Relaxed structures: HfZrTi2O8

A uniaxial stress strained HfZrTi2O8 along [010]. Positive strain is tensile. Indices refer to the conventional cell of the ordered crystal (C222). The atoms and the rest of the lattice relaxed, so that the only stress is the imposed one.

HfZrTi2O8 (C222), -2% uniaxial strain along [010], relaxed in PBEsol (VASP):
{"group": "C222", "cell": {"a": 5.525, "b": 9.883, "c": 5.525}, "sites": [["Hf", "2c", 0, 0.5, 0.5], ["O", "4g", 0, 0.2168, 0], ["O", "4h", 0, 0.2849, 0.5], ["O", "8l", 0.2493, 0.4474, 0.7485], ["Ti", "4k", 0.25, 0.25, 0.7495], ["Zr", "2a", 0, 0, 0]]}

HfZrTi2O8 (C222), -1% uniaxial strain along [010], relaxed in PBEsol (VASP):
{"group": "C222", "cell": {"a": 5.508, "b": 9.984, "c": 5.508}, "sites": [["Hf", "2c", 0, 0.5, 0.5], ["O", "4g", 0, 0.2155, 0], ["O", "4h", 0, 0.2863, 0.5], ["O", "8l", 0.2493, 0.4462, 0.7486], ["Ti", "4k", 0.25, 0.25, 0.7496], ["Zr", "2a", 0, 0, 0]]}

HfZrTi2O8 (C222), +1% uniaxial strain along [010], relaxed in PBEsol (VASP):
{"group": "C222", "cell": {"a": 5.474, "b": 10.185, "c": 5.474}, "sites": [["Hf", "2c", 0, 0.5, 0.5], ["O", "4g", 0, 0.213, 0], ["O", "4h", 0, 0.2888, 0.5], ["O", "8l", 0.2493, 0.4439, 0.7486], ["Ti", "4k", 0.25, 0.25, 0.7496], ["Zr", "2a", 0, 0, 0]]}

HfZrTi2O8 (C222), +2% uniaxial strain along [010], relaxed in PBEsol (VASP):
{"group": "C222", "cell": {"a": 5.456, "b": 10.286, "c": 5.457}, "sites": [["Hf", "2c", 0, 0.5, 0.5], ["O", "4g", 0, 0.2119, 0], ["O", "4h", 0, 0.2899, 0.5], ["O", "8l", 0.2493, 0.4428, 0.7486], ["Ti", "4k", 0.25, 0.25, 0.7497], ["Zr", "2a", 0, 0, 0]]}

HfZrTi2O8 (C222), +2% uniaxial strain along [010], other dimensions held, relaxed in PBEsol (VASP):
{"group": "C222", "cell": {"a": 5.491, "b": 10.286, "c": 5.492}, "sites": [["Hf", "2c", 0, 0.5, 0.5], ["O", "4g", 0, 0.2118, 0], ["O", "4h", 0, 0.29, 0.5], ["O", "8l", 0.2493, 0.4431, 0.7486], ["Ti", "4k", 0.25, 0.25, 0.7496], ["Zr", "2a", 0, 0, 0]]}
